Relaxed structures: IrRh2Al8

One point defect at a time was put into IrRh2Al8: Rh-on-Al antisite (site 2 of 8); Al vacancy (site 4 of 8); Rh-on-Al antisite (site 8 of 8). The perfect cell has 33 atoms. Its lattice was held, and the atoms relaxed.

IrRh2Al8 (P1), relaxed in r2SCAN:
33
Lattice="1.4731 4.1997 -4.798 -8.4106 -2.0998 -0.0668 -1.4731 8.3994 4.798" pbc="T T T"
Al -5.638 4.197 -3.569
Al -2.678 4.2 -3.648
Al -0.029 4.201 -2.779
Al -3.977 2.1 -2.191
Ir -1.411 2.102 -2.222
Al -3.977 6.299 -2.191
Ir -1.411 6.302 -2.222
Al -7.418 0 -1.395
Al -7.418 4.2 -1.395
Rh -4.935 0 -1.19
Rh -4.935 4.2 -1.19
Rh -4.935 8.399 -1.19
Al -2.438 4.2 -1.033
Al -2.438 8.4 -1.033
Al -5.893 2.1 -0.222
Al -5.893 6.299 -0.222
Al -5.893 10.499 -0.222
Rh -0.043 4.198 -0.149
Rh -0.043 8.398 -0.149
Al -1.393 2.1 0.41
Al -1.393 6.299 0.41
Al -1.393 10.499 0.41
Al -4.151 4.2 1.15
Al -4.151 8.4 1.15
Al -7.111 4.197 1.229
Al -7.111 8.397 1.229
Al -1.502 4.201 2.019
Al -1.502 8.401 2.019
Al -5.451 6.299 2.607
Ir -2.884 6.302 2.576
Al -8.891 4.2 3.403
Al -3.911 8.4 3.765
Rh -1.516 8.398 4.649

IrRh2Al8 (P1), relaxed in PBEsol:
33
Lattice="1.488 4.1655 -4.8737 -8.354 -2.0828 -0.0243 -1.488 8.3311 4.8737" pbc="T T T"
Al -2.544 4.165 -3.762
Al -5.685 4.162 -3.521
Al 0.072 4.167 -2.764
Ir -1.419 2.085 -2.357
Ir -1.419 6.25 -2.357
Al -3.959 2.081 -2.206
Al -3.959 6.247 -2.206
Al -7.411 0 -1.283
Al -7.411 4.165 -1.283
Al -7.411 8.331 -1.283
Rh -4.896 0 -1.186
Rh -4.896 4.166 -1.186
Rh -4.896 8.331 -1.186
Al -2.371 4.168 -1.127
Al -2.371 8.333 -1.127
Al -5.834 2.084 -0.191
Al -5.834 6.249 -0.191
Al -5.834 10.415 -0.191
Rh -0.005 4.164 -0.03
Rh -0.005 8.33 -0.03
Al -1.466 2.083 0.37
Al -1.466 6.249 0.37
Al -1.466 10.414 0.37
Al -4.032 4.165 1.111
Al -4.032 8.33 1.111
Al -7.173 4.162 1.353
Al -7.173 8.328 1.353
Al -1.416 4.167 2.109
Al -1.416 8.332 2.109
Ir -2.907 6.25 2.517
Al -5.447 6.247 2.668
Al -3.859 8.333 3.746
Rh -1.493 8.33 4.844

A neutral Rh-on-Al antisite (site 2 of 8) in IrRh2Al8 (P1), 33-atom cell, relaxed in r2SCAN:
33
Lattice="1.4731 4.1997 -4.798 -8.4106 -2.0998 -0.0668 -1.4731 8.3994 4.798" pbc="T T T"
Al -2.647 3.932 -3.478
Al -5.613 4.195 -3.547
Al -0.095 4.221 -2.678
Ir -1.57 6.529 -2.61
Ir -1.471 1.89 -2.409
Al -4.021 2.113 -2.116
Al -3.908 6.066 -1.619
Al -7.555 -0.034 -1.415
Al -7.633 4.238 -1.447
Al -2.588 8.46 -1.297
Rh -5.06 8.379 -1.094
Rh -5.12 0.103 -0.986
Rh -5.255 4.057 -1.019
Rh -2.193 4.215 -0.978
Rh -0.252 8.405 -0.36
Al -6.144 6.312 -0.206
Al -6.005 10.498 -0.198
Rh -7.839 2.114 -0.085
Al -1.388 2.173 0.226
Al -1.478 6.26 0.181
Al -5.008 2.132 0.443
Al -1.475 10.498 0.366
Al -3.749 4.57 0.874
Al -4.025 8.31 1.081
Al -7.018 4.141 1.235
Al -7.113 8.513 1.295
Al -1.254 4.244 1.837
Al -1.43 8.332 1.898
Ir -2.946 6.342 2.545
Al -5.608 6.328 2.626
Al -8.978 4.197 3.411
Al -4.069 8.379 3.722
Rh -1.666 8.377 4.55

A neutral Rh-on-Al antisite (site 2 of 8) in IrRh2Al8 (P1), 33-atom cell, relaxed in PBEsol:
33
Lattice="1.488 4.1655 -4.8737 -8.354 -2.0828 -0.0243 -1.488 8.3311 4.8737" pbc="T T T"
Al -2.552 3.891 -3.607
Al -5.665 4.096 -3.509
Al -0.027 4.182 -2.726
Ir -1.547 6.441 -2.686
Ir -1.416 1.876 -2.464
Al -3.941 2.167 -2.082
Al -3.909 6.006 -1.659
Al -7.645 4.183 -1.354
Al -2.537 8.367 -1.375
Al -7.498 -0.022 -1.325
Al -7.439 8.335 -1.305
Rh -2.192 4.204 -1.093
Rh -4.994 8.309 -1.097
Rh -5.044 0.109 -1.021
Rh -5.261 4.022 -0.996
Rh -0.247 8.342 -0.31
Al -5.905 10.424 -0.151
Al -6.079 6.278 -0.129
Rh -7.816 2.089 0.013
Al -1.474 2.205 0.19
Al -1.524 6.198 0.219
Al -1.536 10.402 0.333
Al -5.054 2.096 0.467
Al -3.68 4.475 0.855
Al -3.93 8.226 1.066
Al -6.996 4.118 1.322
Al -7.16 8.529 1.397
Al -1.208 4.191 1.938
Al -1.341 8.272 1.973
Ir -2.897 6.275 2.564
Al -5.582 6.283 2.673
Al -4.026 8.314 3.725
Rh -1.667 8.319 4.694

A neutral Al vacancy (site 4 of 8) in IrRh2Al8 (P1), 33-atom cell, relaxed in r2SCAN:
32
Lattice="1.4731 4.1997 -4.798 -8.4106 -2.0998 -0.0668 -1.4731 8.3994 4.798" pbc="T T T"
Al -3.047 4.19 -3.643
Al -0.122 4.168 -2.844
Al -3.948 2.091 -2.175
Al -3.93 6.329 -2.207
Ir -1.282 6.365 -2.191
Ir -1.302 2.043 -2.128
Al -7.269 4.182 -1.521
Rh -4.939 -0.017 -1.253
Rh -4.824 4.213 -1.176
Rh -4.939 8.401 -1.17
Al -7.402 0.009 -1.053
Al -2.383 4.196 -1.119
Al -2.451 8.4 -1.084
Rh -0.089 4.318 -0.267
Al -5.903 6.276 -0.268
Al -5.896 2.102 -0.231
Rh -0.081 8.397 -0.189
Al -5.948 10.514 -0.179
Al -1.437 6.328 0.399
Al -1.458 10.456 0.413
Al -1.253 2.121 0.47
Al -4.061 4.219 1.101
Al -7.107 4.162 1.197
Al -7.191 8.408 1.234
Al -4.14 8.378 1.184
Al -1.415 4.239 1.989
Al -1.424 8.406 2.034
Al -5.451 6.276 2.604
Ir -2.853 6.304 2.595
Al -8.871 4.196 3.417
Al -3.98 8.416 3.825
Rh -1.631 8.302 4.555

A neutral Al vacancy (site 4 of 8) in IrRh2Al8 (P1), 33-atom cell, relaxed in PBEsol:
32
Lattice="1.488 4.1655 -4.8737 -8.354 -2.0828 -0.0243 -1.488 8.3311 4.8737" pbc="T T T"
Al -2.95 4.161 -3.7
Al -0.018 4.104 -2.852
Al -3.914 6.287 -2.255
Ir -1.284 1.99 -2.177
Al -3.944 2.057 -2.218
Ir -1.232 6.31 -2.247
Al -7.188 4.159 -1.481
Al -7.352 8.299 -1.261
Rh -4.942 -0.023 -1.216
Al -2.331 4.149 -1.182
Rh -4.754 4.186 -1.196
Rh -4.889 8.334 -1.17
Al -2.409 8.339 -1.186
Al -7.382 0.017 -0.937
Al -5.838 2.117 -0.184
Rh -0.089 4.325 -0.236
Al -5.825 6.224 -0.196
Rh -0.086 8.299 -0.157
Al -5.902 10.402 -0.128
Al -1.563 6.29 0.38
Al -1.574 10.342 0.398
Al -1.32 2.104 0.471
Al -3.959 4.163 1.074
Al -3.983 8.322 1.156
Al -7.183 4.153 1.296
Al -7.3 8.382 1.379
Al -1.32 4.224 2.044
Al -1.265 8.337 2.123
Al -5.456 6.24 2.627
Ir -2.832 6.273 2.617
Al -3.997 8.336 3.84
Rh -1.679 8.214 4.659

A neutral Rh-on-Al antisite (site 8 of 8) in IrRh2Al8 (P1), 33-atom cell, relaxed in r2SCAN:
33
Lattice="1.4731 4.1997 -4.798 -8.4106 -2.0998 -0.0668 -1.4731 8.3994 4.798" pbc="T T T"
Al -2.881 4.655 -3.749
Al -0.211 4.13 -2.876
Ir -1.343 6.305 -2.173
Al -3.991 6.504 -2.206
Ir -1.331 1.951 -2.114
Al -3.919 2.077 -1.817
Al -7.319 0.121 -1.468
Rh -4.772 4.314 -1.5
Al -7.285 4.017 -1.367
Al -7.447 8.291 -1.392
Rh -4.878 -0.078 -1.31
Al -2.394 4.179 -1.187
Al -2.49 8.389 -1.052
Rh -5.032 8.409 -0.942
Rh -0.184 4.143 -0.232
Al -5.921 6.182 -0.225
Rh -0.097 8.268 -0.205
Rh -5.836 2.317 0.111
Al -1.403 2.047 0.416
Al -1.453 6.241 0.425
Al -1.283 10.392 0.467
Al -4.181 4.179 0.972
Al -7.181 0.412 1.125
Al -6.987 8.464 1.148
Al -7.106 4.204 1.305
Al -4.11 8.438 1.31
Al -1.491 4.134 2.006
Al -1.428 8.316 2.05
Al -5.458 6.185 2.571
Ir -2.884 6.229 2.611
Al -3.929 8.234 3.889
Al -7.468 6.386 4.428
Rh -1.54 8.351 4.595

A neutral Rh-on-Al antisite (site 8 of 8) in IrRh2Al8 (P1), 33-atom cell, relaxed in PBEsol:
33
Lattice="1.488 4.1655 -4.8737 -8.354 -2.0828 -0.0243 -1.488 8.3311 4.8737" pbc="T T T"
Al -2.68 4.79 -3.948
Al -5.681 4.456 -3.599
Al -0.076 4.108 -2.89
Ir -1.34 6.26 -2.258
Ir -1.245 1.939 -2.164
Al -4.029 6.377 -2.243
Al -3.905 2.1 -2.009
Rh -4.804 4.265 -1.352
Rh -4.761 -0.064 -1.342
Al -7.21 0.143 -1.331
Al -7.278 3.983 -1.298
Al -2.395 4.134 -1.31
Al -7.446 8.239 -1.256
Al -2.511 8.309 -1.102
Rh -5.01 8.314 -0.986
Rh -0.237 4.135 -0.189
Rh -0.176 8.15 -0.196
Al -5.79 10.535 -0.217
Al -5.931 6.157 -0.139
Rh -5.87 2.214 0.134
Al -1.473 2.064 0.392
Al -1.608 6.165 0.4
Al -1.327 10.301 0.467
Al -4.066 4.023 1.014
Al -4.073 8.354 1.289
Al -6.979 8.606 1.261
Al -7.179 4.095 1.371
Al -1.368 4.102 2.088
Al -1.355 8.226 2.127
Al -5.474 6.121 2.597
Ir -2.891 6.119 2.607
Al -3.811 8.171 3.868
Rh -1.46 8.395 4.779
